Relaxed structures: Sb2S2BrI

The amount of Se in a sheet of Sb2S2BrI was varied, by putting it in place of one I atom in cells of 36 and 24 atoms. In each cell the atoms and the in-plane lattice relaxed.

A sheet of Sb2S2BrI, relaxed in PBEsol (VASP):
12
Lattice="3.9842 0 0 0 9.9367 0 0 0 19.9216" pbc="T T F"
S 0 0.515 6.544
Sb 1.992 8.735 6.93
Br 1.992 3.118 7.848
I 0 6.564 7.93
Sb 0 1.378 8.91
S 1.992 9.499 9.253
S 0 4.531 10.669
Sb 1.992 6.346 11.012
I 1.992 1.596 11.991
Br 0 8.087 12.074
Sb 0 3.767 12.992
S 1.992 5.484 13.378

Se substituting for I in a sheet of Sb2S2BrI, 16.7% Se, spin-polarized, relaxed in PBEsol (VASP):
36
Lattice="11.9011 0 0 0 9.9683 0 0 0 19.9216" pbc="T T F"
S 0 0.454 6.534
S 4.003 0.484 6.492
S 7.898 0.484 6.492
Sb 5.951 8.813 6.878
Sb 1.86 8.596 7.037
Sb 10.041 8.596 7.037
Br 1.969 3.086 7.76
Br 9.932 3.086 7.76
Br 5.951 3.2 7.851
I 3.919 6.546 7.985
I 7.982 6.546 7.985
Se 0 6.981 8.117
Sb 3.994 1.362 8.815
Sb 7.907 1.362 8.815
Sb 0 1.382 8.874
S 5.951 9.517 9.229
S 2.007 9.548 9.288
S 9.894 9.548 9.288
S 0 4.581 10.612
S 3.953 4.558 10.675
S 7.948 4.558 10.675
Sb 1.997 6.397 11.023
Sb 5.951 6.356 11.019
Sb 9.904 6.397 11.023
I 5.951 1.617 11.947
I 1.982 1.607 11.981
I 9.919 1.607 11.981
Br 0 8.104 12.148
Br 3.978 8.114 12.105
Br 7.923 8.114 12.105
Sb 0 3.784 12.923
Sb 3.96 3.776 12.994
Sb 7.941 3.776 12.994
S 1.983 5.499 13.381
S 5.951 5.49 13.387
S 9.918 5.499 13.381

Se substituting for I in a sheet of Sb2S2BrI, 25% Se, spin-polarized, relaxed in PBEsol (VASP):
24
Lattice="3.9402 10.0001 0 -7.8804 0 0 0 0 19.9216" pbc="T T F"
S -3.94 0.386 6.533
S 0 0.367 6.502
Sb -1.854 8.59 7.077
Sb 1.854 8.59 7.077
Br -5.846 3.078 7.737
Br -2.034 3.078 7.737
I -3.94 6.469 7.918
Se 0 6.853 8.017
Sb 0 1.254 8.799
Sb -3.94 1.415 8.861
S -1.992 9.535 9.324
S 1.992 9.535 9.324
S 0 4.665 10.604
S -3.94 4.636 10.664
Sb -1.97 6.478 11.026
Sb 1.97 6.478 11.026
I -5.904 1.68 11.939
I -1.976 1.68 11.939
Br -3.94 8.202 12.152
Br 0 8.191 12.152
Sb 0 3.845 12.917
Sb -3.94 3.853 12.984
S -1.967 5.572 13.375
S 1.967 5.572 13.375
